Crystal record: Ca2ZnGa3Al4 (P-4m2)

This crystal was built from La2ZnGa3Al4 (P-4m2) by replacing La by Ca.

We optimised the atoms and lattice with plane-wave r2SCAN, keeping the symmetry. For comparison we relaxed it with PBEsol and the machine-learned potential PET-OMAD-S.

Computing times, on virtual CPUs of a shared Intel Xeon server
Method | k-points | One run
r2SCAN | 8×8×3 | 92 s on 1 CPU
PBEsol | 8×8×3 | 52 s on 1 CPU
r2SCAN+SOC | 8×8×3 | 2.3 min on 2 CPUs
HISS | 8×8×3 | 2.2 min on 6 CPUs
HSE06 | 8×8×3 | 2 min on 6 CPUs
PET-OMAD-S | n/a | under 1 s on 1 CPU
One run is the wall time to compute the 10-atom cell from scratch, at fixed geometry with those k-points, plus any analysis of its bands, orbitals and charges, which differs between methods.

The resistivity is only the part that phonons cause in a perfect, ordered crystal, by the Boltzmann equation with harmonic phonons and no thermal expansion. In tests, half of 74 compounds measured 1.1 to 2 times r2SCAN's value, or 1.2 to 2.1 times PBEsol's, in part from their defects. A quarter measured more, carbides often several times as much, and a few about a third less than was computed. The mean over directions is the inverse of the mean conductivity, and is near a polycrystal's value. The density of states is a broadened average over interpolated bands, and can be 20% or more from the value at the Fermi level itself.

The crystal is tetragonal (P-4m2). Its primitive cell in POSCAR format:
Ca2ZnGa3Al4
1.0
4.247 0 0
0 4.247 0
0 0 10.9385
Al Zn Ga Ca
4 1 3 2
Direct
0.5 0.5 0.5
0 0 0.5
0 0.5 0.8672
0.5 0 0.1328
0 0 0
0.5 0.5 0
0 0.5 0.6391
0.5 0 0.3609
0 0.5 0.2443
0.5 0 0.7557

At 0 K, r2SCAN finds no imaginary vibration in a supercell of 180 atoms.

Property | r2SCAN | PBEsol | PET-OMAD-S
Formation energy (eV/atom) | −0.369 | −0.326 | −0.319
Volume per atom (Å³) | 19.73 | 19.45 | 19.45
Resistivity from phonons at 300 K (mean over directions), in μΩ cm | 23.6 | 24.4 | n/a
Bulk modulus (GPa) | n/a | 63 | 58
Density of states at E_F (states/eV per atom) | 0.17 | 0.19 | n/a

It has no band gap in r2SCAN. It has none in HISS or HSE06 either.